Relaxed structures: Sb2Te3

Sheets with different numbers of (100) layers were taken from layered Sb2Te3, stacked as in the bulk. Each sheet stands free in vacuum, and its atoms and in-plane lattice relaxed.

Sb2Te3 (Pnma), relaxed in r2SCAN+rVV10 (VASP):
{"group": "Pnma", "cell": {"a": 13.071, "b": 4.247, "c": 12.173}, "sites": [["Sb", "4c", 0.0273, 0.25, 0.3323], ["Sb", "4c", 0.14, 0.75, 0.043], ["Te", "4c", 0.0566, 0.25, 0.8616], ["Te", "4c", 0.1304, 0.75, 0.4535], ["Te", "4c", 0.2128, 0.25, 0.1976]]}

Sb2Te3 (Pnma), relaxed in PBE+D3 (CP2K):
{"group": "Pnma", "cell": {"a": 13.301, "b": 4.299, "c": 12.005}, "sites": [["Sb", "4c", 0.0246, 0.25, 0.3346], ["Sb", "4c", 0.1378, 0.75, 0.0441], ["Te", "4c", 0.0583, 0.25, 0.8567], ["Te", "4c", 0.1309, 0.75, 0.4572], ["Te", "4c", 0.2132, 0.25, 0.199]]}

A sheet of Sb2Te3 (Pnma), 1 layer, relaxed in PBE+D3 (CP2K):
10
Lattice="10.6388 0 0 0 4.3051 0 0 0 18.4724" pbc="T T F"
Te 8.729 3.229 5.948
Te 5.135 1.076 7.287
Sb 10.288 1.076 7.28
Sb 6.875 3.229 8.461
Te 1.802 3.229 8.715
Te 8.837 1.076 9.757
Sb 3.764 1.076 10.011
Sb 0.351 3.229 11.192
Te 5.504 3.229 11.186
Te 1.91 1.076 12.524

A sheet of Sb2Te3 (Pnma), 2 layers, relaxed in PBE+D3 (CP2K):
20
Lattice="11.0684 0 0 0 4.2851 0 0 0 24.7162" pbc="T T F"
Te 9.062 3.214 5.39
Te 5.571 1.071 6.51
Sb 10.594 1.071 6.758
Sb 7.178 3.214 7.837
Te 1.745 3.214 7.981
Sb 3.834 1.071 9.098
Te 9.184 1.071 9.271
Te 5.462 3.214 10.392
Sb 0.468 3.214 10.538
Te 2.245 1.071 11.668
Te 7.78 3.214 13.048
Sb 6.002 1.071 14.178
Te 10.997 1.071 14.325
Te 3.65 3.214 15.445
Sb 9.368 3.214 15.619
Te 7.28 1.071 16.735
Sb 1.643 1.071 16.88
Sb 5.059 3.214 17.959
Te 0.036 3.214 18.206
Te 3.528 1.071 19.326
